Relaxed structures: CdZnSn2O6

In CdZnSn2O6, every Cd atom was replaced by Mg or Cu. Each began in the structure of CdZnSn2O6, and the atoms and the lattice relaxed within its symmetry.

MgZnSn2O6 (R3), held on the lattice of CdZnSn2O6, relaxed in PBE:
{"group": "R3", "cell": {"a": 5.469, "c": 14.687}, "sites": [["Mg", "3a", 0, 0, 0.3608], ["O", "9b", 0.0044, 0.6934, 0.7576], ["O", "9b", 0.0391, 0.3592, 0.9164], ["Sn", "3a", 0, 0, 0.1509], ["Sn", "3a", 0, 0, 0.8463], ["Zn", "3a", 0, 0, 0.6201]]}
